Relaxed structures: FeRuGa

The Ru and Fe atoms of FeRuGa were arranged in different patterns on the sites that they share. All patterns used one cell of 12 atoms with 8 of these sites, and the atoms and the lattice relaxed.

FeRuGa (Amm2), spin-polarized, relaxed in PBEsol:
{"group": "Amm2", "cell": {"a": 4.106, "b": 2.935, "c": 12.415}, "sites": [["Fe", "2a", 0, 0, 0.9121], ["Fe", "2b", 0.5, 0, 0.7546], ["Ga", "2a", 0, 0, 0.5779], ["Ga", "2b", 0.5, 0, 0.4152], ["Ru", "2a", 0, 0, 0.2516], ["Ru", "2b", 0.5, 0, 0.0884]]}

FeRuGa (P21/m), spin-polarized, relaxed in PBEsol:
{"group": "P2_1/m", "cell": {"a": 2.961, "b": 4.095, "c": 6.417, "beta": 103.34}, "sites": [["Fe", "2e", 0.2475, 0.25, 0.995], ["Ga", "2e", 0.0909, 0.75, 0.6818], ["Ru", "2e", 0.4155, 0.75, 0.3311]]}
